Relaxed structures: SrMnCO2

A uniaxial stress strained SrMnCO2 along [100]. Positive strain is tensile. The atoms and the rest of the lattice relaxed, so that the only stress is the imposed one.

SrMnCO2 (Pmmm), -1% uniaxial strain along [100], spin-polarized, relaxed in PBEsol (VASP):
{"group": "Pmmm", "cell": {"a": 3.654, "b": 3.883, "c": 3.963}, "sites": [["C", "1g", 0, 0.5, 0.5], ["Mn", "1h", 0.5, 0.5, 0.5], ["O", "1d", 0.5, 0, 0.5], ["O", "1f", 0.5, 0.5, 0], ["Sr", "1a", 0, 0, 0]]}

SrMnCO2 (Pmmm), +1% uniaxial strain along [100], spin-polarized, relaxed in PBEsol (VASP):
{"group": "Pmmm", "cell": {"a": 3.728, "b": 3.87, "c": 3.944}, "sites": [["C", "1g", 0, 0.5, 0.5], ["Mn", "1h", 0.5, 0.5, 0.5], ["O", "1d", 0.5, 0, 0.5], ["O", "1f", 0.5, 0.5, 0], ["Sr", "1a", 0, 0, 0]]}

SrMnCO2 (Pmmm), +2% uniaxial strain along [100], spin-polarized, relaxed in PBEsol (VASP):
{"group": "Pmmm", "cell": {"a": 3.765, "b": 3.862, "c": 3.935}, "sites": [["C", "1g", 0, 0.5, 0.5], ["Mn", "1h", 0.5, 0.5, 0.5], ["O", "1d", 0.5, 0, 0.5], ["O", "1f", 0.5, 0.5, 0], ["Sr", "1a", 0, 0, 0]]}

SrMnCO2 (Pmmm), +2% uniaxial strain along [100], other dimensions held, spin-polarized, relaxed in PBEsol (VASP):
{"group": "Pmmm", "cell": {"a": 3.765, "b": 3.876, "c": 3.953}, "sites": [["C", "1g", 0, 0.5, 0.5], ["Mn", "1h", 0.5, 0.5, 0.5], ["O", "1d", 0.5, 0, 0.5], ["O", "1f", 0.5, 0.5, 0], ["Sr", "1a", 0, 0, 0]]}
